Relaxed structures: ZrMn2Pd9

One point defect at a time was put into ZrMn2Pd9: Mn vacancy; Mn-on-Pd antisite (site 2 of 4); Pd vacancy (site 3 of 4). The perfect cell has 24 atoms. Its lattice was held, and the atoms relaxed.

A neutral Mn vacancy in ZrMn2Pd9 (P4/mmm), 24-atom cell, spin-polarized, relaxed in PBEsol:
{"group": "I4mm", "cell": {"a": 5.522, "c": 23.255}, "sites": [["Mn", "2a", 0, 0, 0.33], ["Mn", "2a", 0, 0, 0.6694], ["Mn", "2a", 0, 0, 0.8279], ["Pd", "4b", 0, 0.5, 0.0002], ["Pd", "4b", 0, 0.5, 0.1678], ["Pd", "4b", 0, 0.5, 0.3316], ["Pd", "8c", 0.2487, 0.2487, 0.2487], ["Pd", "8c", 0.2487, 0.2487, 0.0871], ["Pd", "8c", 0.2496, 0.2496, 0.4142], ["Zr", "2a", 0, 0, 0.0002], ["Zr", "2a", 0, 0, 0.5035]]}

A neutral Mn-on-Pd antisite (site 2 of 4) in ZrMn2Pd9 (P4/mmm), 24-atom cell, spin-polarized, relaxed in PBEsol:
{"group": "Fmmm", "cell": {"a": 7.809, "b": 7.809, "c": 23.255}, "sites": [["Mn", "4a", 0, 0, 0], ["Mn", "16n", 0.2386, 0, 0.417], ["Pd", "4b", 0, 0, 0.5], ["Pd", "8c", 0, 0.25, 0.25], ["Pd", "8e", 0.25, 0.25, 0], ["Pd", "8i", 0, 0, 0.1649], ["Pd", "8i", 0, 0, 0.3357], ["Pd", "16j", 0.25, 0.25, 0.1642], ["Pd", "16m", 0, 0.2394, 0.0815], ["Zr", "8d", 0.25, 0, 0.25]]}

A neutral Pd vacancy (site 3 of 4) in ZrMn2Pd9 (P4/mmm), 24-atom cell, spin-polarized, relaxed in PBEsol:
{"group": "I4mm", "cell": {"a": 5.522, "c": 23.255}, "sites": [["Mn", "4b", 0, 0.5, 0.1692], ["Mn", "4b", 0, 0.5, 0.3296], ["Pd", "2a", 0, 0, 0.0017], ["Pd", "2a", 0, 0, 0.3315], ["Pd", "2a", 0, 0, 0.5013], ["Pd", "2a", 0, 0, 0.6677], ["Pd", "2a", 0, 0, 0.8307], ["Pd", "8c", 0.2462, 0.2462, 0.2475], ["Pd", "8c", 0.2473, 0.2473, 0.0879], ["Pd", "8c", 0.2496, 0.2496, 0.9147], ["Zr", "4b", 0, 0.5, 0.0008]]}
